Relaxed structures: PtPd2NiSi4

Biaxial strain was applied to PtPd2NiSi4 in the (001) plane. Positive strain is tensile. Indices refer to the conventional cell of the ordered crystal (Pm). The atoms and the rest of the lattice relaxed, so that the only stress is the imposed one.

PtPd2NiSi4 (Pm), relaxed in LDA (Quantum ESPRESSO):
{"group": "Pm", "cell": {"a": 5.424, "b": 3.462, "c": 5.837, "beta": 90.26}, "sites": [["Ni", "1a", 0.5056, 0, 0.3052], ["Pd", "1a", 0.0074, 0, 0.1934], ["Pd", "1b", 0.9979, 0.5, 0.8112], ["Pt", "1b", 0.4951, 0.5, 0.6835], ["Si", "1a", 0.1873, 0, 0.5731], ["Si", "1a", 0.6673, 0, 0.932], ["Si", "1b", 0.3338, 0.5, 0.0943], ["Si", "1b", 0.8056, 0.5, 0.4072]]}

PtPd2NiSi4 (Pm), -2% biaxial strain in the (001) plane, relaxed in LDA (Quantum ESPRESSO):
{"group": "Pm", "cell": {"a": 5.314, "b": 3.393, "c": 5.976, "beta": 90.3}, "sites": [["Ni", "1a", 0.5069, 0, 0.3045], ["Pd", "1a", 0.0083, 0, 0.1936], ["Pd", "1b", 0.9973, 0.5, 0.8118], ["Pt", "1b", 0.4949, 0.5, 0.6849], ["Si", "1a", 0.185, 0, 0.568], ["Si", "1a", 0.6673, 0, 0.9356], ["Si", "1b", 0.3349, 0.5, 0.0904], ["Si", "1b", 0.8054, 0.5, 0.4112]]}

PtPd2NiSi4 (Pm), -1% biaxial strain in the (001) plane, relaxed in LDA (Quantum ESPRESSO):
{"group": "Pm", "cell": {"a": 5.369, "b": 3.428, "c": 5.903, "beta": 90.28}, "sites": [["Ni", "1a", 0.5064, 0, 0.305], ["Pd", "1a", 0.008, 0, 0.1934], ["Pd", "1b", 0.9974, 0.5, 0.8115], ["Pt", "1b", 0.4949, 0.5, 0.6842], ["Si", "1a", 0.186, 0, 0.5706], ["Si", "1a", 0.6673, 0, 0.9339], ["Si", "1b", 0.3343, 0.5, 0.0924], ["Si", "1b", 0.8056, 0.5, 0.4091]]}

PtPd2NiSi4 (Pm), +1% biaxial strain in the (001) plane, relaxed in LDA (Quantum ESPRESSO):
{"group": "Pm", "cell": {"a": 5.477, "b": 3.497, "c": 5.775, "beta": 90.25}, "sites": [["Ni", "1a", 0.5047, 0, 0.3053], ["Pd", "1a", 0.0065, 0, 0.1935], ["Pd", "1b", 0.9985, 0.5, 0.8108], ["Pt", "1b", 0.4954, 0.5, 0.6831], ["Si", "1a", 0.1887, 0, 0.5757], ["Si", "1a", 0.6673, 0, 0.9301], ["Si", "1b", 0.3333, 0.5, 0.0961], ["Si", "1b", 0.8056, 0.5, 0.4054]]}

PtPd2NiSi4 (Pm), +2% biaxial strain in the (001) plane, relaxed in LDA (Quantum ESPRESSO):
{"group": "Pm", "cell": {"a": 5.531, "b": 3.531, "c": 5.717, "beta": 90.25}, "sites": [["Ni", "1a", 0.5036, 0, 0.3052], ["Pd", "1a", 0.0054, 0, 0.1938], ["Pd", "1b", 0.9994, 0.5, 0.8104], ["Pt", "1b", 0.4958, 0.5, 0.6826], ["Si", "1a", 0.1902, 0, 0.5781], ["Si", "1a", 0.6672, 0, 0.9283], ["Si", "1b", 0.3329, 0.5, 0.0978], ["Si", "1b", 0.8054, 0.5, 0.4037]]}

PtPd2NiSi4 (Pm), +2% biaxial strain in the (001) plane, other dimensions held, relaxed in LDA (Quantum ESPRESSO):
{"group": "Pm", "cell": {"a": 5.531, "b": 3.531, "c": 5.837, "beta": 90.27}, "sites": [["Ni", "1a", 0.5028, 0, 0.3033], ["Pd", "1a", 0.004, 0, 0.1954], ["Pd", "1b", 0.0008, 0.5, 0.8103], ["Pt", "1b", 0.4972, 0.5, 0.6842], ["Si", "1a", 0.1915, 0, 0.5758], ["Si", "1a", 0.6685, 0, 0.9295], ["Si", "1b", 0.3313, 0.5, 0.0954], ["Si", "1b", 0.8038, 0.5, 0.406]]}
